Relaxed structures: Mg5ZnO6

Shear strain was applied to Mg5ZnO6 between [11-20] and [0001]. The strain is the decrease of the right angle between them, in hundredths of a radian. Indices refer to the conventional cell of the ordered crystal (P31m). On the hexagonal axes of the simpler crystal in which Mg and Zn aren't told apart, [0001] is of the type <0001> and [11-20] is of the type <10-10>. Only the atoms relaxed in the strained cells.

Mg5ZnO6 (P31m), +0.75% shear strain between [11-20] and [0001], relaxed in PBE (VASP):
{"group": "Cm", "cell": {"a": 5.719, "b": 9.905, "c": 5.165, "beta": 90.43}, "sites": [["Mg", "2a", 0.3334, 0, 0.5052], ["Mg", "4b", 0.1664, 0.1667, 0.0021], ["Mg", "4b", 0.3328, 0.3335, 0.5049], ["O", "2a", 0.167, 0.5, 0.6125], ["O", "2a", 0.3301, 0, 0.1173], ["O", "4b", 0.1669, 0.1667, 0.6152], ["O", "4b", 0.3355, 0.3315, 0.1171], ["Zn", "2a", 0.1664, 0.5, 0.0044]]}

Mg5ZnO6 (P31m), +1.5% shear strain between [11-20] and [0001], relaxed in PBE (VASP):
{"group": "Cm", "cell": {"a": 5.719, "b": 9.905, "c": 5.165, "beta": 90.86}, "sites": [["Mg", "2a", 0.3331, 0, 0.5054], ["Mg", "4b", 0.1662, 0.1667, 0.0021], ["Mg", "4b", 0.3325, 0.3335, 0.5048], ["O", "2a", 0.1673, 0.5, 0.6125], ["O", "2a", 0.3304, 0, 0.1174], ["O", "4b", 0.1671, 0.1667, 0.6152], ["O", "4b", 0.3358, 0.3315, 0.1171], ["Zn", "2a", 0.166, 0.5, 0.0044]]}

Mg5ZnO6 (P31m), +2.25% shear strain between [11-20] and [0001], relaxed in PBE (VASP):
{"group": "Cm", "cell": {"a": 5.719, "b": 9.905, "c": 5.165, "beta": 91.29}, "sites": [["Mg", "2a", 0.3329, 0, 0.5056], ["Mg", "4b", 0.1659, 0.1667, 0.0021], ["Mg", "4b", 0.3322, 0.3335, 0.5046], ["O", "2a", 0.1676, 0.5, 0.6125], ["O", "2a", 0.3307, 0, 0.1175], ["O", "4b", 0.1674, 0.1667, 0.6153], ["O", "4b", 0.3361, 0.3315, 0.117], ["Zn", "2a", 0.1656, 0.5, 0.0044]]}
